Relaxed structures: Hg2Zn4SeTe5

In Hg2Zn4SeTe5, every Zn atom was replaced by Mg or Cd. Each began in the structure of Hg2Zn4SeTe5, and the atoms and the lattice relaxed within its symmetry.

Hg2Zn4SeTe5 (P3m1), relaxed in SOGGA (VASP):
{"group": "P3m1", "cell": {"a": 4.319, "c": 21.375}, "sites": [["Hg", "1b", "1/3", "2/3", 0.3388], ["Hg", "1c", "2/3", "1/3", 0.8275], ["Se", "1b", "1/3", "2/3", 0.7848], ["Te", "1b", "1/3", "2/3", 0.1211], ["Te", "1b", "1/3", "2/3", 0.4679], ["Te", "1c", "2/3", "1/3", 0.2833], ["Te", "1c", "2/3", "1/3", 0.6306], ["Te", "1c", "2/3", "1/3", 0.9583], ["Zn", "1b", "1/3", "2/3", 0.6709], ["Zn", "1b", "1/3", "2/3", 0.9979], ["Zn", "1c", "2/3", "1/3", 0.1608], ["Zn", "1c", "2/3", "1/3", 0.5079]]}

Hg2Mg4SeTe5 (P3m1), relaxed in r2SCAN (our DFT code):
{"group": "P3m1", "cell": {"a": 4.556, "c": 22.224}, "sites": [["Hg", "1b", "1/3", "2/3", 0.3364], ["Hg", "1c", "2/3", "1/3", 0.826], ["Mg", "1b", "1/3", "2/3", 0.6739], ["Mg", "1b", "1/3", "2/3", 0.995], ["Mg", "1c", "2/3", "1/3", 0.1633], ["Mg", "1c", "2/3", "1/3", 0.5053], ["Se", "1b", "1/3", "2/3", 0.7901], ["Te", "1b", "1/3", "2/3", 0.1212], ["Te", "1b", "1/3", "2/3", 0.4639], ["Te", "1c", "2/3", "1/3", 0.2896], ["Te", "1c", "2/3", "1/3", 0.6313], ["Te", "1c", "2/3", "1/3", 0.954]]}

Hg2Mg4SeTe5 (P3m1), relaxed in PBEsol (our DFT code):
{"group": "P3m1", "cell": {"a": 4.529, "c": 22.098}, "sites": [["Hg", "1b", "1/3", "2/3", 0.3362], ["Hg", "1c", "2/3", "1/3", 0.8254], ["Mg", "1b", "1/3", "2/3", 0.6745], ["Mg", "1b", "1/3", "2/3", 0.9947], ["Mg", "1c", "2/3", "1/3", 0.1634], ["Mg", "1c", "2/3", "1/3", 0.5052], ["Se", "1b", "1/3", "2/3", 0.7912], ["Te", "1b", "1/3", "2/3", 0.1212], ["Te", "1b", "1/3", "2/3", 0.4632], ["Te", "1c", "2/3", "1/3", 0.2903], ["Te", "1c", "2/3", "1/3", 0.6313], ["Te", "1c", "2/3", "1/3", 0.9533]]}

Hg2Mg4SeTe5 (P3m1), relaxed in SOGGA (VASP):
{"group": "P3m1", "cell": {"a": 4.518, "c": 22.037}, "sites": [["Hg", "1b", "1/3", "2/3", 0.3361], ["Hg", "1c", "2/3", "1/3", 0.8253], ["Mg", "1b", "1/3", "2/3", 0.6746], ["Mg", "1b", "1/3", "2/3", 0.9947], ["Mg", "1c", "2/3", "1/3", 0.1636], ["Mg", "1c", "2/3", "1/3", 0.5051], ["Se", "1b", "1/3", "2/3", 0.7913], ["Te", "1b", "1/3", "2/3", 0.1213], ["Te", "1b", "1/3", "2/3", 0.463], ["Te", "1c", "2/3", "1/3", 0.2905], ["Te", "1c", "2/3", "1/3", 0.6314], ["Te", "1c", "2/3", "1/3", 0.9531]]}

Hg2Cd4SeTe5 (P3m1), relaxed in r2SCAN (our DFT code):
{"group": "P3m1", "cell": {"a": 4.593, "c": 22.553}, "sites": [["Cd", "1b", "1/3", "2/3", 0.6742], ["Cd", "1b", "1/3", "2/3", 0.9954], ["Cd", "1c", "2/3", "1/3", 0.1651], ["Cd", "1c", "2/3", "1/3", 0.5048], ["Hg", "1b", "1/3", "2/3", 0.3355], ["Hg", "1c", "2/3", "1/3", 0.8258], ["Se", "1b", "1/3", "2/3", 0.7923], ["Te", "1b", "1/3", "2/3", 0.1215], ["Te", "1b", "1/3", "2/3", 0.4613], ["Te", "1c", "2/3", "1/3", 0.2911], ["Te", "1c", "2/3", "1/3", 0.6307], ["Te", "1c", "2/3", "1/3", 0.9523]]}

Hg2Cd4SeTe5 (P3m1), relaxed in PBEsol (our DFT code):
{"group": "P3m1", "cell": {"a": 4.546, "c": 22.345}, "sites": [["Cd", "1b", "1/3", "2/3", 0.6744], ["Cd", "1b", "1/3", "2/3", 0.9954], ["Cd", "1c", "2/3", "1/3", 0.165], ["Cd", "1c", "2/3", "1/3", 0.5051], ["Hg", "1b", "1/3", "2/3", 0.3356], ["Hg", "1c", "2/3", "1/3", 0.8254], ["Se", "1b", "1/3", "2/3", 0.7924], ["Te", "1b", "1/3", "2/3", 0.1216], ["Te", "1b", "1/3", "2/3", 0.4613], ["Te", "1c", "2/3", "1/3", 0.291], ["Te", "1c", "2/3", "1/3", 0.6306], ["Te", "1c", "2/3", "1/3", 0.9522]]}

Hg2Cd4SeTe5 (P3m1), relaxed in SOGGA (VASP):
{"group": "P3m1", "cell": {"a": 4.531, "c": 22.265}, "sites": [["Cd", "1b", "1/3", "2/3", 0.6744], ["Cd", "1b", "1/3", "2/3", 0.9955], ["Cd", "1c", "2/3", "1/3", 0.1651], ["Cd", "1c", "2/3", "1/3", 0.505], ["Hg", "1b", "1/3", "2/3", 0.3355], ["Hg", "1c", "2/3", "1/3", 0.8253], ["Se", "1b", "1/3", "2/3", 0.7927], ["Te", "1b", "1/3", "2/3", 0.1216], ["Te", "1b", "1/3", "2/3", 0.4611], ["Te", "1c", "2/3", "1/3", 0.2911], ["Te", "1c", "2/3", "1/3", 0.6306], ["Te", "1c", "2/3", "1/3", 0.9522]]}

Hg2Cd4SeTe5 (P3m1), held on the lattice of Hg2Zn4SeTe5, relaxed in r2SCAN (our DFT code):
{"group": "P3m1", "cell": {"a": 4.37, "c": 21.63}, "sites": [["Cd", "1b", "1/3", "2/3", 0.6752], ["Cd", "1b", "1/3", "2/3", 0.9956], ["Cd", "1c", "2/3", "1/3", 0.1653], ["Cd", "1c", "2/3", "1/3", 0.5057], ["Hg", "1b", "1/3", "2/3", 0.3362], ["Hg", "1c", "2/3", "1/3", 0.825], ["Se", "1b", "1/3", "2/3", 0.7932], ["Te", "1b", "1/3", "2/3", 0.1206], ["Te", "1b", "1/3", "2/3", 0.4612], ["Te", "1c", "2/3", "1/3", 0.2902], ["Te", "1c", "2/3", "1/3", 0.6306], ["Te", "1c", "2/3", "1/3", 0.9512]]}

Hg2Cd4SeTe5 (P3m1), held on the lattice of Hg2Zn4SeTe5, relaxed in PBEsol (our DFT code):
{"group": "P3m1", "cell": {"a": 4.335, "c": 21.458}, "sites": [["Cd", "1b", "1/3", "2/3", 0.6755], ["Cd", "1b", "1/3", "2/3", 0.9954], ["Cd", "1c", "2/3", "1/3", 0.165], ["Cd", "1c", "2/3", "1/3", 0.506], ["Hg", "1b", "1/3", "2/3", 0.3364], ["Hg", "1c", "2/3", "1/3", 0.8243], ["Se", "1b", "1/3", "2/3", 0.7936], ["Te", "1b", "1/3", "2/3", 0.1205], ["Te", "1b", "1/3", "2/3", 0.4614], ["Te", "1c", "2/3", "1/3", 0.29], ["Te", "1c", "2/3", "1/3", 0.6308], ["Te", "1c", "2/3", "1/3", 0.951]]}

Hg2Cd4SeTe5 (P3m1), held on the lattice of Hg2Zn4SeTe5, relaxed in SOGGA (VASP):
{"group": "P3m1", "cell": {"a": 4.319, "c": 21.375}, "sites": [["Cd", "1b", "1/3", "2/3", 0.6756], ["Cd", "1b", "1/3", "2/3", 0.9954], ["Cd", "1c", "2/3", "1/3", 0.1651], ["Cd", "1c", "2/3", "1/3", 0.506], ["Hg", "1b", "1/3", "2/3", 0.3363], ["Hg", "1c", "2/3", "1/3", 0.8242], ["Se", "1b", "1/3", "2/3", 0.7938], ["Te", "1b", "1/3", "2/3", 0.1205], ["Te", "1b", "1/3", "2/3", 0.4613], ["Te", "1c", "2/3", "1/3", 0.2901], ["Te", "1c", "2/3", "1/3", 0.6308], ["Te", "1c", "2/3", "1/3", 0.9509]]}
